Relaxed structures: ZnTe

Superlattices of ZnTe and CdTe were built with (0001) interfaces. Each has n planes of Zn and then n of Cd, and n was varied. Each stands free: its atoms and lattice relaxed, so the two kinds of layer share one in-plane lattice. The two pure crystals are given unstrained, in the same structure.

ZnCdTe2 (P3m1), 1 + 1 superlattice, relaxed in PBE (VASP):
{"group": "P3m1", "cell": {"a": 4.51, "c": 7.457}, "sites": [["Cd", "1b", "1/3", "2/3", 0.0049], ["Te", "1b", "1/3", "2/3", 0.3879], ["Te", "1c", "2/3", "1/3", 0.8583], ["Zn", "1c", "2/3", "1/3", 0.4988]]}

ZnCdTe2 (P3m1), 2 + 2 superlattice, relaxed in PBE (VASP):
{"group": "P3m1", "cell": {"a": 4.51, "c": 14.919}, "sites": [["Cd", "1b", "1/3", "2/3", 0.9952], ["Cd", "1c", "2/3", "1/3", 0.2593], ["Te", "1b", "1/3", "2/3", 0.1861], ["Te", "1b", "1/3", "2/3", 0.6869], ["Te", "1c", "2/3", "1/3", 0.4507], ["Te", "1c", "2/3", "1/3", 0.9223], ["Zn", "1b", "1/3", "2/3", 0.5067], ["Zn", "1c", "2/3", "1/3", 0.7427]]}

ZnCdTe2 (P3m1), 3 + 3 superlattice, relaxed in PBE (VASP):
{"group": "P3m1", "cell": {"a": 4.51, "c": 22.389}, "sites": [["Cd", "1b", "1/3", "2/3", 0.3441], ["Cd", "1b", "1/3", "2/3", 0.9922], ["Cd", "1c", "2/3", "1/3", 0.1681], ["Te", "1b", "1/3", "2/3", 0.1195], ["Te", "1b", "1/3", "2/3", 0.4717], ["Te", "1b", "1/3", "2/3", 0.7867], ["Te", "1c", "2/3", "1/3", 0.2953], ["Te", "1c", "2/3", "1/3", 0.6291], ["Te", "1c", "2/3", "1/3", 0.9437], ["Zn", "1b", "1/3", "2/3", 0.6667], ["Zn", "1c", "2/3", "1/3", 0.509], ["Zn", "1c", "2/3", "1/3", 0.824]]}

ZnCdTe2 (P3m1), 4 + 4 superlattice, relaxed in PBE (VASP):
{"group": "P3m1", "cell": {"a": 4.51, "c": 29.847}, "sites": [["Cd", "1b", "1/3", "2/3", 0.2545], ["Cd", "1b", "1/3", "2/3", 0.9908], ["Cd", "1c", "2/3", "1/3", 0.1226], ["Cd", "1c", "2/3", "1/3", 0.3865], ["Te", "1b", "1/3", "2/3", 0.0862], ["Te", "1b", "1/3", "2/3", 0.3499], ["Te", "1b", "1/3", "2/3", 0.6002], ["Te", "1b", "1/3", "2/3", 0.8367], ["Te", "1c", "2/3", "1/3", 0.218], ["Te", "1c", "2/3", "1/3", 0.4822], ["Te", "1c", "2/3", "1/3", 0.7184], ["Te", "1c", "2/3", "1/3", 0.9544], ["Zn", "1b", "1/3", "2/3", 0.5101], ["Zn", "1b", "1/3", "2/3", 0.7466], ["Zn", "1c", "2/3", "1/3", 0.6284], ["Zn", "1c", "2/3", "1/3", 0.8646]]}
